Relaxed structures: Ba2CaSeO6

In Ba2CaSeO6, every Ca atom was replaced by Zn or Cd. Each began in the structure of Ba2CaSeO6, and the atoms and the lattice relaxed within its symmetry.

Ba2CaSeO6 (Fm-3m), relaxed in PBEsol (VASP):
{"group": "Fm-3m", "cell": {"a": 8.167}, "sites": [["Ba", "8c", 0.25, 0.25, 0.25], ["Ca", "4a", 0, 0, 0], ["O", "24e", 0, 0, 0.2768], ["Se", "4b", 0, 0, 0.5]]}

Ba2CaSeO6 (Fm-3m), relaxed in vdW-DF3-opt2 (Quantum ESPRESSO):
{"group": "Fm-3m", "cell": {"a": 8.223}, "sites": [["Ba", "8c", 0.25, 0.25, 0.25], ["Ca", "4a", 0, 0, 0], ["O", "24e", 0, 0, 0.2765], ["Se", "4b", 0, 0, 0.5]]}

Ba2CaSeO6 (Fm-3m), relaxed in PBEsol+D3(BJ) (Quantum ESPRESSO):
{"group": "Fm-3m", "cell": {"a": 8.109}, "sites": [["Ba", "8c", 0.25, 0.25, 0.25], ["Ca", "4a", 0, 0, 0], ["O", "24e", 0, 0, 0.2764], ["Se", "4b", 0, 0, 0.5]]}

Ba2CaSeO6 (Fm-3m), relaxed in HSEsol (VASP):
{"group": "Fm-3m", "cell": {"a": 8.112}, "sites": [["Ba", "8c", 0.25, 0.25, 0.25], ["Ca", "4a", 0, 0, 0], ["O", "24e", 0, 0, 0.279], ["Se", "4b", 0, 0, 0.5]]}

Ba2CaSeO6 (Fm-3m), relaxed in LDA (SIESTA):
{"group": "Fm-3m", "cell": {"a": 8.133}, "sites": [["Ba", "8c", 0.25, 0.25, 0.25], ["Ca", "4a", 0, 0, 0], ["O", "24e", 0, 0, 0.2724], ["Se", "4b", 0, 0, 0.5]]}

Ba2ZnSeO6 (Fm-3m), relaxed in PBEsol (VASP):
{"group": "Fm-3m", "cell": {"a": 7.943}, "sites": [["Ba", "8c", 0.25, 0.25, 0.25], ["O", "24e", 0, 0, 0.2674], ["Se", "4b", 0, 0, 0.5], ["Zn", "4a", 0, 0, 0]]}

Ba2ZnSeO6 (Fm-3m), relaxed in vdW-DF3-opt2 (Quantum ESPRESSO):
{"group": "Fm-3m", "cell": {"a": 8.015}, "sites": [["Ba", "8c", 0.25, 0.25, 0.25], ["O", "24e", 0, 0, 0.2674], ["Se", "4b", 0, 0, 0.5], ["Zn", "4a", 0, 0, 0]]}

Ba2ZnSeO6 (Fm-3m), relaxed in PBEsol+D3(BJ) (Quantum ESPRESSO):
{"group": "Fm-3m", "cell": {"a": 7.895}, "sites": [["Ba", "8c", 0.25, 0.25, 0.25], ["O", "24e", 0, 0, 0.2674], ["Se", "4b", 0, 0, 0.5], ["Zn", "4a", 0, 0, 0]]}

Ba2ZnSeO6 (Fm-3m), relaxed in HSEsol (VASP):
{"group": "Fm-3m", "cell": {"a": 7.873}, "sites": [["Ba", "8c", 0.25, 0.25, 0.25], ["O", "24e", 0, 0, 0.2709], ["Se", "4b", 0, 0, 0.5], ["Zn", "4a", 0, 0, 0]]}

Ba2ZnSeO6 (Fm-3m), relaxed in LDA (SIESTA):
{"group": "Fm-3m", "cell": {"a": 7.93}, "sites": [["Ba", "8c", 0.25, 0.25, 0.25], ["O", "24e", 0, 0, 0.2615], ["Se", "4b", 0, 0, 0.5], ["Zn", "4a", 0, 0, 0]]}

Ba2CdSeO6 (Fm-3m), relaxed in PBEsol (VASP):
{"group": "Fm-3m", "cell": {"a": 8.15}, "sites": [["Ba", "8c", 0.25, 0.25, 0.25], ["Cd", "4a", 0, 0, 0], ["O", "24e", 0, 0, 0.2754], ["Se", "4b", 0, 0, 0.5]]}

Ba2CdSeO6 (Fm-3m), relaxed in vdW-DF3-opt2 (Quantum ESPRESSO):
{"group": "Fm-3m", "cell": {"a": 8.216}, "sites": [["Ba", "8c", 0.25, 0.25, 0.25], ["Cd", "4a", 0, 0, 0], ["O", "24e", 0, 0, 0.2753], ["Se", "4b", 0, 0, 0.5]]}

Ba2CdSeO6 (Fm-3m), relaxed in PBEsol+D3(BJ) (Quantum ESPRESSO):
{"group": "Fm-3m", "cell": {"a": 8.096}, "sites": [["Ba", "8c", 0.25, 0.25, 0.25], ["Cd", "4a", 0, 0, 0], ["O", "24e", 0, 0, 0.2752], ["Se", "4b", 0, 0, 0.5]]}

Ba2CdSeO6 (Fm-3m), relaxed in HSEsol (VASP):
{"group": "Fm-3m", "cell": {"a": 8.085}, "sites": [["Ba", "8c", 0.25, 0.25, 0.25], ["Cd", "4a", 0, 0, 0], ["O", "24e", 0, 0, 0.2779], ["Se", "4b", 0, 0, 0.5]]}

Ba2CdSeO6 (Fm-3m), relaxed in LDA (SIESTA):
{"group": "Fm-3m", "cell": {"a": 8.125}, "sites": [["Ba", "8c", 0.25, 0.25, 0.25], ["Cd", "4a", 0, 0, 0], ["O", "24e", 0, 0, 0.2705], ["Se", "4b", 0, 0, 0.5]]}
